Relaxed structures: Cs2UBr6

One point defect at a time was put into Cs2UBr6: Cs vacancy; H interstitial. The perfect cell has 36 atoms. In each cell the atoms and the lattice relaxed.

A neutral Cs vacancy in Cs2UBr6 (Fm-3m), 36-atom cell, spin-polarized, relaxed in PBEsol:
{"group": "P-43m", "cell": {"a": 10.998}, "sites": [["Br", "12i", 0.0008, 0.2478, 0.7522], ["Br", "12i", 0.245, 0.245, 0.5027], ["Cs", "1a", 0, 0, 0], ["Cs", "3c", 0, 0.5, 0.5], ["Cs", "3d", 0, 0, 0.5], ["U", "4e", 0.2502, 0.2502, 0.7498]]}

A neutral Cs vacancy in Cs2UBr6 (Fm-3m), 36-atom cell, spin-polarized, relaxed in PBEsol+U (doubtful: the cells may be in different spin or electronic states, so their differences needn't come from the stated change):
{"group": "P-43m", "cell": {"a": 11.022}, "sites": [["Br", "12i", 0.0004, 0.2476, 0.2476], ["Br", "12i", 0.2457, 0.2457, 0.4989], ["Cs", "1a", 0, 0, 0], ["Cs", "3c", 0, 0.5, 0.5], ["Cs", "3d", 0, 0, 0.5], ["U", "4e", 0.2516, 0.2516, 0.7484]]}
